Crystal record: MnCoNiGe (F-43m)

This crystal was derived from MnRhNiSn (F-43m; itself made from Ni2MnSn by substitution) by replacing Sn by Ge, then replacing Rh by Co.

Structure relaxed by PBEsol in the program GPAW. Also run on that structure: revTPSS (VASP). Relaxed separately: the machine-learned potential PET-OMat-S.

Computing times, on virtual CPUs of a shared server
Method | k-points | One run
PBEsol (GPAW) | 10×10×10 | 2.6 min on 2 CPUs
revTPSS (VASP) | 10×10×10 | not given
PET-OMat-S | n/a | under 1 s on 1 CPU
One run is the wall time to compute the 4-atom cell from scratch, at fixed geometry with those k-points, plus any analysis of its bands, orbitals and charges, which differs between methods.

A machine-learned potential finds that this structure, once disturbed, distorts and gains at least 16 meV per atom. The density of states is a broadened average over interpolated bands, and can be 20% or more from the value at the Fermi level itself. The formation energy's elemental references include antiferromagnetic fcc Mn. Bulk MnCoNiGe was computed with parallel spins. At its relaxed geometry under PBEsol, one antiparallel start ends about 25 meV per magnetic atom higher, and no other order was tried.

Property | PBEsol | PET-OMat-S | revTPSS
Formation energy (eV/atom) | −0.197 | −0.214 | n/a
Spin moment per atom (μB) | 1.12 | n/a | 1.27
Volume per atom (Å³) | 11.58 | 12.00 | n/a
Density of states at E_F (states/eV per atom) | 0.95 | n/a | 0.84

It has no band gap in PBEsol, and the states at the Fermi level are mainly Co d and Ni d.

The measured saturation moment per atom is 1.025 μB at 5 K (quoted by Bainsla et al., 2016; on samples of about this composition whose sites are disordered; it includes the orbital moment), while PBEsol gives 1.12 μB.

At 0 K, PET-OMat-S finds it unstable against strain.

data_MnCoNiGe
_symmetry_space_group_name_H-M 'F-43m'
_symmetry_Int_Tables_number 216
_cell_length_a 5.701
_cell_length_b 5.701
_cell_length_c 5.701
_cell_angle_alpha 90
_cell_angle_beta 90
_cell_angle_gamma 90
loop_
_atom_site_label
_atom_site_fract_x
_atom_site_fract_y
_atom_site_fract_z
Mn1 0 0 0
Ni1 0.25 0.25 0.75
Co1 0.25 0.25 0.25
Ge1 0 0 0.5